Relaxed structures: Ti2NbN3

In Ti2NbN3, every Nb atom was replaced by Hf or Ta. Each began in the structure of Ti2NbN3, and the atoms and the lattice relaxed within its symmetry.

Ti2NbN3 (Immm), relaxed in rev-vdW-DF2 (VASP):
{"group": "Immm", "cell": {"a": 3.031, "b": 4.309, "c": 9.166}, "sites": [["N", "2d", 0, 0.5, 0], ["N", "4j", 0, 0.5, 0.3235], ["Nb", "2a", 0, 0, 0], ["Ti", "4i", 0, 0, 0.3363]]}

Ti2NbN3 (Immm), relaxed in MS-B86bl (VASP):
{"group": "Immm", "cell": {"a": 3.032, "b": 4.308, "c": 9.171}, "sites": [["N", "2d", 0, 0.5, 0], ["N", "4j", 0, 0.5, 0.325], ["Nb", "2a", 0, 0, 0], ["Ti", "4i", 0, 0, 0.3358]]}

Ti2NbN3 (Immm), relaxed in r2SCAN+D3(BJ)-ATM (our DFT code):
{"group": "Immm", "cell": {"a": 3.018, "b": 4.29, "c": 9.128}, "sites": [["N", "2d", 0, 0.5, 0], ["N", "4j", 0, 0.5, 0.3249], ["Nb", "2a", 0, 0, 0], ["Ti", "4i", 0, 0, 0.3355]]}

Ti2NbN3 (Immm), relaxed in HSE06 (our DFT code):
{"group": "Immm", "cell": {"a": 3.006, "b": 4.271, "c": 9.085}, "sites": [["N", "2d", 0, 0.5, 0], ["N", "4j", 0, 0.5, 0.3232], ["Nb", "2a", 0, 0, 0], ["Ti", "4i", 0, 0, 0.3364]]}

Ti2NbN3 (Immm), relaxed in optB88-vdW (CP2K):
{"group": "Immm", "cell": {"a": 3.037, "b": 4.314, "c": 9.173}, "sites": [["N", "2d", 0, 0.5, 0], ["N", "4j", 0, 0.5, 0.3254], ["Nb", "2a", 0, 0, 0], ["Ti", "4i", 0, 0, 0.3347]]}

Ti2HfN3 (Immm), relaxed in r2SCAN (our DFT code):
{"group": "Immm", "cell": {"a": 3.078, "b": 4.346, "c": 9.223}, "sites": [["Hf", "2a", 0, 0, 0], ["N", "2d", 0, 0.5, 0], ["N", "4j", 0, 0.5, 0.3296], ["Ti", "4i", 0, 0, 0.3288]]}

Ti2HfN3 (Immm), relaxed in rev-vdW-DF2 (VASP):
{"group": "Immm", "cell": {"a": 3.076, "b": 4.344, "c": 9.208}, "sites": [["Hf", "2a", 0, 0, 0], ["N", "2d", 0, 0.5, 0], ["N", "4j", 0, 0.5, 0.3297], ["Ti", "4i", 0, 0, 0.3294]]}

Ti2HfN3 (Immm), relaxed in MS-B86bl (VASP):
{"group": "Immm", "cell": {"a": 3.083, "b": 4.357, "c": 9.229}, "sites": [["Hf", "2a", 0, 0, 0], ["N", "2d", 0, 0.5, 0], ["N", "4j", 0, 0.5, 0.33], ["Ti", "4i", 0, 0, 0.3302]]}

Ti2HfN3 (Immm), relaxed in r2SCAN+D3(BJ)-ATM (our DFT code):
{"group": "Immm", "cell": {"a": 3.071, "b": 4.337, "c": 9.201}, "sites": [["Hf", "2a", 0, 0, 0], ["N", "2d", 0, 0.5, 0], ["N", "4j", 0, 0.5, 0.3295], ["Ti", "4i", 0, 0, 0.329]]}

Ti2HfN3 (Immm), relaxed in HSE06 (our DFT code):
{"group": "Immm", "cell": {"a": 3.064, "b": 4.323, "c": 9.204}, "sites": [["Hf", "2a", 0, 0, 0], ["N", "2d", 0, 0.5, 0], ["N", "4j", 0, 0.5, 0.3287], ["Ti", "4i", 0, 0, 0.3279]]}

Ti2HfN3 (Immm), relaxed in optB88-vdW (CP2K):
{"group": "Immm", "cell": {"a": 3.085, "b": 4.346, "c": 9.241}, "sites": [["Hf", "2a", 0, 0, 0], ["N", "2d", 0, 0.5, 0], ["N", "4j", 0, 0.5, 0.3313], ["Ti", "4i", 0, 0, 0.3285]]}

Ti2TaN3 (Immm), relaxed in r2SCAN (our DFT code):
{"group": "Immm", "cell": {"a": 3.032, "b": 4.292, "c": 9.125}, "sites": [["N", "2d", 0, 0.5, 0], ["N", "4j", 0, 0.5, 0.3304], ["Ta", "2a", 0, 0, 0], ["Ti", "4i", 0, 0, 0.3313]]}

Ti2TaN3 (Immm), relaxed in MS-B86bl (VASP):
{"group": "Immm", "cell": {"a": 3.039, "b": 4.305, "c": 9.145}, "sites": [["N", "2d", 0, 0.5, 0], ["N", "4j", 0, 0.5, 0.3295], ["Ta", "2a", 0, 0, 0], ["Ti", "4i", 0, 0, 0.3328]]}

Ti2TaN3 (Immm), relaxed in r2SCAN+D3(BJ)-ATM (our DFT code):
{"group": "Immm", "cell": {"a": 3.025, "b": 4.282, "c": 9.105}, "sites": [["N", "2d", 0, 0.5, 0], ["N", "4j", 0, 0.5, 0.3302], ["Ta", "2a", 0, 0, 0], ["Ti", "4i", 0, 0, 0.3314]]}

Ti2TaN3 (Immm), relaxed in HSE06 (our DFT code):
{"group": "Immm", "cell": {"a": 3.019, "b": 4.273, "c": 9.063}, "sites": [["N", "2d", 0, 0.5, 0], ["N", "4j", 0, 0.5, 0.3291], ["Ta", "2a", 0, 0, 0], ["Ti", "4i", 0, 0, 0.3308]]}

Ti2HfN3 (Immm), held on the lattice of Ti2NbN3, relaxed in r2SCAN (our DFT code):
{"group": "Immm", "cell": {"a": 3.025, "b": 4.299, "c": 9.146}, "sites": [["Hf", "2a", 0, 0, 0], ["N", "2d", 0, 0.5, 0], ["N", "4j", 0, 0.5, 0.3287], ["Ti", "4i", 0, 0, 0.3295]]}

Ti2HfN3 (Immm), held on the lattice of Ti2NbN3, relaxed in PBEsol (our DFT code):
{"group": "Immm", "cell": {"a": 3.007, "b": 4.271, "c": 9.078}, "sites": [["Hf", "2a", 0, 0, 0], ["N", "2d", 0, 0.5, 0], ["N", "4j", 0, 0.5, 0.3276], ["Ti", "4i", 0, 0, 0.3305]]}

Ti2HfN3 (Immm), held on the lattice of Ti2NbN3, relaxed in MS-B86bl (VASP):
{"group": "Immm", "cell": {"a": 3.032, "b": 4.308, "c": 9.171}, "sites": [["Hf", "2a", 0, 0, 0], ["N", "2d", 0, 0.5, 0], ["N", "4j", 0, 0.5, 0.3291], ["Ti", "4i", 0, 0, 0.3305]]}

Ti2HfN3 (Immm), held on the lattice of Ti2NbN3, relaxed in r2SCAN+D3(BJ)-ATM (our DFT code):
{"group": "Immm", "cell": {"a": 3.018, "b": 4.29, "c": 9.129}, "sites": [["Hf", "2a", 0, 0, 0], ["N", "2d", 0, 0.5, 0], ["N", "4j", 0, 0.5, 0.3286], ["Ti", "4i", 0, 0, 0.3296]]}

Ti2HfN3 (Immm), held on the lattice of Ti2NbN3, relaxed in HSE06 (our DFT code):
{"group": "Immm", "cell": {"a": 3.006, "b": 4.271, "c": 9.085}, "sites": [["Hf", "2a", 0, 0, 0], ["N", "2d", 0, 0.5, 0], ["N", "4j", 0, 0.5, 0.3277], ["Ti", "4i", 0, 0, 0.3292]]}
